Relaxed structures: Ru2NiCuAl2

One point defect at a time was put into Ru2NiCuAl2: Al vacancy (14-fold site); Ni vacancy; Ru vacancy (next to 8 Al, 1 Ni and 5 Ru). The perfect cell has 24 atoms. Its lattice was held, and the atoms relaxed.

Ru2NiCuAl2 (P4mm), relaxed in r2SCAN:
{"group": "P4mm", "cell": {"a": 2.952, "c": 8.626}, "sites": [["Al", "1a", 0, 0, 0.6549], ["Al", "1a", 0, 0, 0.9996], ["Cu", "1a", 0, 0, 0.346], ["Ni", "1b", 0.5, 0.5, 0.498], ["Ru", "1b", 0.5, 0.5, 0.1755], ["Ru", "1b", 0.5, 0.5, 0.826]]}

Ru2NiCuAl2 (P4mm), relaxed in PBEsol:
{"group": "P4mm", "cell": {"a": 2.946, "c": 8.596}, "sites": [["Al", "1b", 0.5, 0.5, 0.0003], ["Al", "1b", 0.5, 0.5, 0.6539], ["Cu", "1b", 0.5, 0.5, 0.346], ["Ni", "1a", 0, 0, 0.4974], ["Ru", "1a", 0, 0, 0.1762], ["Ru", "1a", 0, 0, 0.8262]]}

A neutral Al vacancy (14-fold site) in Ru2NiCuAl2 (P4mm), 24-atom cell, relaxed in r2SCAN:
{"group": "I4mm", "cell": {"a": 5.904, "c": 17.252}, "sites": [["Al", "2a", 0, 0, 0.0049], ["Al", "2a", 0, 0, 0.5008], ["Al", "2a", 0, 0, 0.673], ["Al", "4b", 0, 0.5, 0.0009], ["Al", "4b", 0, 0.5, 0.1729], ["Cu", "2a", 0, 0, 0.3369], ["Cu", "2a", 0, 0, 0.8161], ["Cu", "4b", 0, 0.5, 0.3252], ["Ni", "8c", 0.226, 0.226, 0.2479], ["Ru", "8c", 0.2385, 0.2385, 0.9128], ["Ru", "8c", 0.2463, 0.2463, 0.0886]]}

A neutral Al vacancy (14-fold site) in Ru2NiCuAl2 (P4mm), 24-atom cell, relaxed in PBEsol:
{"group": "I4mm", "cell": {"a": 5.892, "c": 17.193}, "sites": [["Al", "2a", 0, 0, 0.0054], ["Al", "2a", 0, 0, 0.4998], ["Al", "2a", 0, 0, 0.6737], ["Al", "4b", 0, 0.5, 0.0007], ["Al", "4b", 0, 0.5, 0.1735], ["Cu", "2a", 0, 0, 0.3378], ["Cu", "2a", 0, 0, 0.8155], ["Cu", "4b", 0, 0.5, 0.3251], ["Ni", "8c", 0.2242, 0.2242, 0.248], ["Ru", "8c", 0.2373, 0.2373, 0.9123], ["Ru", "8c", 0.2469, 0.2469, 0.0887]]}

A neutral Ni vacancy in Ru2NiCuAl2 (P4mm), 24-atom cell, relaxed in r2SCAN:
{"group": "I4mm", "cell": {"a": 5.904, "c": 17.252}, "sites": [["Al", "8c", 0.2437, 0.2437, 0.2502], ["Al", "8c", 0.2494, 0.2494, 0.9236], ["Cu", "8c", 0.2345, 0.2345, 0.5747], ["Ni", "2a", 0, 0, 0.0048], ["Ni", "4b", 0, 0.5, 0.0014], ["Ru", "2a", 0, 0, 0.1556], ["Ru", "2a", 0, 0, 0.3392], ["Ru", "2a", 0, 0, 0.6694], ["Ru", "2a", 0, 0, 0.8355], ["Ru", "4b", 0, 0.5, 0.1605], ["Ru", "4b", 0, 0.5, 0.3381]]}

A neutral Ni vacancy in Ru2NiCuAl2 (P4mm), 24-atom cell, relaxed in PBEsol:
{"group": "I4mm", "cell": {"a": 5.892, "c": 17.193}, "sites": [["Al", "8c", 0.2432, 0.2432, 0.2498], ["Al", "8c", 0.2497, 0.2497, 0.4243], ["Cu", "8c", 0.2327, 0.2327, 0.5746], ["Ni", "2a", 0, 0, 0.0051], ["Ni", "4b", 0, 0.5, 0.0016], ["Ru", "2a", 0, 0, 0.1544], ["Ru", "2a", 0, 0, 0.339], ["Ru", "2a", 0, 0, 0.67], ["Ru", "2a", 0, 0, 0.8355], ["Ru", "4b", 0, 0.5, 0.16], ["Ru", "4b", 0, 0.5, 0.3382]]}

A neutral Ru vacancy (next to 8 Al, 1 Ni and 5 Ru) in Ru2NiCuAl2 (P4mm), 24-atom cell, relaxed in r2SCAN:
{"group": "I4mm", "cell": {"a": 5.904, "c": 17.252}, "sites": [["Al", "8c", 0.2455, 0.2455, 0.2512], ["Al", "8c", 0.2491, 0.2491, 0.9216], ["Cu", "8c", 0.2464, 0.2464, 0.5771], ["Ni", "2a", 0, 0, 0.0019], ["Ni", "2a", 0, 0, 0.4997], ["Ni", "4b", 0, 0.5, 0.499], ["Ru", "2a", 0, 0, 0.1583], ["Ru", "2a", 0, 0, 0.6653], ["Ru", "2a", 0, 0, 0.8361], ["Ru", "4b", 0, 0.5, 0.1649], ["Ru", "4b", 0, 0.5, 0.3373]]}

A neutral Ru vacancy (next to 8 Al, 1 Ni and 5 Ru) in Ru2NiCuAl2 (P4mm), 24-atom cell, relaxed in PBEsol:
{"group": "I4mm", "cell": {"a": 5.892, "c": 17.193}, "sites": [["Al", "8c", 0.244, 0.244, 0.2511], ["Al", "8c", 0.2497, 0.2497, 0.9218], ["Cu", "8c", 0.2461, 0.2461, 0.5771], ["Ni", "2a", 0, 0, 0.0019], ["Ni", "2a", 0, 0, 0.5003], ["Ni", "4b", 0, 0.5, 0.4993], ["Ru", "2a", 0, 0, 0.1577], ["Ru", "2a", 0, 0, 0.6657], ["Ru", "2a", 0, 0, 0.8355], ["Ru", "4b", 0, 0.5, 0.1644], ["Ru", "4b", 0, 0.5, 0.3372]]}
